Relaxed structures: YGaN2

Films of YGaN2 with (11-20) faces were cut to different thicknesses. Each has the bulk's composition, and bare surfaces. Indices refer to the conventional cell of the ordered crystal (P3m1). The in-plane lattice was held at the bulk's, and all atoms relaxed.

YGaN2 (P3m1), relaxed in HSE06 (VASP):
{"group": "P3m1", "cell": {"a": 3.528, "c": 5.47}, "sites": [["Ga", "1b", "1/3", "2/3", 0.5071], ["N", "1a", 0, 0, 0.4115], ["N", "1b", "1/3", "2/3", 0.8568], ["Y", "1a", 0, 0, 0.9882]]}

YGaN2 (P3m1), relaxed in TM (VASP):
{"group": "P3m1", "cell": {"a": 3.55, "c": 5.419}, "sites": [["Ga", "1b", "1/3", "2/3", 0.5031], ["N", "1a", 0, 0, 0.4158], ["N", "1b", "1/3", "2/3", 0.858], ["Y", "1a", 0, 0, 0.9867]]}

The (11-20) surface of YGaN2 (P3m1), 3.5 Å film, relaxed in HSE06 (VASP):
8
Lattice="5.47 0 0 0 6.1108 0 0 0 14.7587" pbc="T T F"
Y 0.04 3.005 6.381
N 0.776 1.034 6.683
N 3.372 2.879 6.756
Ga 2.575 1.23 7.078
Ga 2.575 4.286 7.681
N 3.372 5.934 8.003
N 0.776 4.089 8.076
Y 0.04 6.061 8.377

The (11-20) surface of YGaN2 (P3m1), 3.5 Å film, relaxed in PBEsol (Quantum ESPRESSO):
8
Lattice="5.451 0 0 0 6.0951 0 0 0 14.7587" pbc="T T F"
Y 0.051 3.005 6.367
N 0.759 1.021 6.675
N 3.365 2.875 6.739
Ga 2.565 1.225 7.076
Ga 2.565 4.273 7.682
N 3.365 5.923 8.019
N 0.759 4.069 8.084
Y 0.051 6.053 8.392

The (11-20) surface of YGaN2 (P3m1), 3.5 Å film, relaxed in r2SCAN (VASP):
8
Lattice="5.4812 0 0 0 6.1259 0 0 0 14.7587" pbc="T T F"
Y 0.047 3.021 6.369
N 0.773 1.032 6.671
N 3.379 2.885 6.751
Ga 2.579 1.229 7.072
Ga 2.579 4.292 7.686
N 3.379 5.948 8.008
N 0.773 4.095 8.087
Y 0.047 6.084 8.39

The (11-20) surface of YGaN2 (P3m1), 3.5 Å film, relaxed in TM (VASP):
8
Lattice="5.4357 0 0 0 6.1367 0 0 0 14.7587" pbc="T T F"
Y 0.072 3.034 6.385
N 0.75 1.004 6.602
N 3.332 2.917 6.718
Ga 2.567 1.228 7.009
Ga 2.567 4.296 7.749
N 3.332 5.985 8.041
N 0.75 4.072 8.156
Y 0.072 6.103 8.374

The (11-20) surface of YGaN2 (P3m1), 5.3 Å film, relaxed in HSE06 (VASP):
12
Lattice="5.47 0 0 0 6.1108 0 0 0 16.5175" pbc="T T F"
N 0.787 1.025 6.438
Y 0.076 3.049 6.364
N 3.375 2.944 6.705
Ga 2.573 1.25 6.875
N 0.735 3.975 8.259
Ga 2.708 4 8.259
Y 0.044 6.105 8.259
N 3.18 6.051 8.259
Ga 2.573 1.25 9.643
N 3.375 2.944 9.812
N 0.787 1.025 10.079
Y 0.076 3.049 10.154

The (11-20) surface of YGaN2 (P3m1), 5.3 Å film, relaxed in PBEsol (Quantum ESPRESSO):
12
Lattice="5.451 0 0 0 6.0951 0 0 0 16.5175" pbc="T T F"
N 0.773 1.016 6.435
Y 0.086 3.05 6.361
N 3.369 2.942 6.703
Ga 2.564 1.245 6.879
N 0.726 3.961 8.259
Ga 2.704 3.992 8.259
N 3.165 6.022 8.259
Y 0.039 6.09 8.259
Ga 2.564 1.245 9.639
N 3.369 2.942 9.815
N 0.773 1.016 10.083
Y 0.086 3.05 10.157

The (11-20) surface of YGaN2 (P3m1), 5.3 Å film, relaxed in r2SCAN (VASP):
12
Lattice="5.4812 0 0 0 6.1259 0 0 0 16.5175" pbc="T T F"
Y 0.082 3.064 6.349
N 0.787 1.025 6.428
N 3.38 2.954 6.703
Ga 2.58 1.25 6.873
N 0.736 3.982 8.259
Ga 2.712 4.009 8.259
Y 0.042 6.119 8.259
N 3.18 6.058 8.259
Ga 2.58 1.25 9.645
N 3.38 2.954 9.815
N 0.787 1.025 10.089
Y 0.082 3.064 10.169

The (11-20) surface of YGaN2 (P3m1), 7.0 Å film, relaxed in HSE06 (VASP):
16
Lattice="5.47 0 0 0 6.1108 0 0 0 18.2762" pbc="T T F"
Y 0.076 3.059 6.306
N 0.809 1.065 6.462
N 3.444 2.908 6.844
Ga 2.567 1.256 7.025
N 0.743 4.018 8.141
Y 0.03 0 8.232
Ga 2.681 4.045 8.224
N 3.177 6.056 8.304
N 3.177 3 9.973
Y 0.03 3.055 10.045
N 0.743 0.962 10.135
Ga 2.681 0.99 10.053
Ga 2.567 4.311 11.251
N 3.444 5.964 11.432
N 0.809 4.121 11.814
Y 0.076 0.004 11.97

The (11-20) surface of YGaN2 (P3m1), 7.0 Å film, relaxed in PBEsol (Quantum ESPRESSO):
16
Lattice="5.451 0 0 0 6.0951 0 0 0 18.2762" pbc="T T F"
Y 0.086 3.062 6.303
N 0.794 1.058 6.458
N 3.441 2.903 6.848
Ga 2.556 1.25 7.024
N 0.735 4.006 8.143
Y 0.027 0.001 8.236
Ga 2.677 4.035 8.232
N 3.163 6.034 8.31
Ga 2.677 0.988 10.044
Y 0.027 3.049 10.04
N 3.163 2.987 9.966
N 0.735 0.958 10.133
Ga 2.556 4.297 11.252
N 3.441 5.95 11.428
N 0.794 4.106 11.818
Y 0.086 0.014 11.974

The (11-20) surface of YGaN2 (P3m1), 7.0 Å film, relaxed in r2SCAN (VASP):
16
Lattice="5.4812 0 0 0 6.1259 0 0 0 18.2762" pbc="T T F"
Y 0.083 3.075 6.288
N 0.811 1.067 6.446
N 3.453 2.916 6.844
Ga 2.574 1.255 7.015
N 0.743 4.027 8.14
Y 0.028 0.001 8.226
Ga 2.684 4.053 8.228
N 3.176 6.067 8.306
Ga 2.684 0.99 10.048
N 3.176 3.004 9.97
N 0.743 0.964 10.137
Y 0.028 3.064 10.05
Ga 2.574 4.318 11.261
N 3.453 5.979 11.432
N 0.811 4.13 11.831
Y 0.083 0.012 11.988

The (11-20) surface of YGaN2 (P3m1), 7.0 Å film, relaxed in TM (VASP):
16
Lattice="5.4357 0 0 0 6.1367 0 0 0 18.2762" pbc="T T F"
Y 0.106 3.082 6.281
N 0.795 1.055 6.422
N 3.411 2.935 6.807
Ga 2.556 1.258 7.017
N 0.722 4.035 8.138
Y 0.038 0.007 8.226
Ga 2.669 4.054 8.219
N 3.144 6.075 8.314
N 3.144 3.007 9.962
N 0.722 0.967 10.138
Ga 2.669 0.986 10.058
Y 0.038 3.075 10.05
Ga 2.556 4.326 11.259
N 3.411 6.003 11.469
N 0.795 4.123 11.855
Y 0.106 0.014 11.995
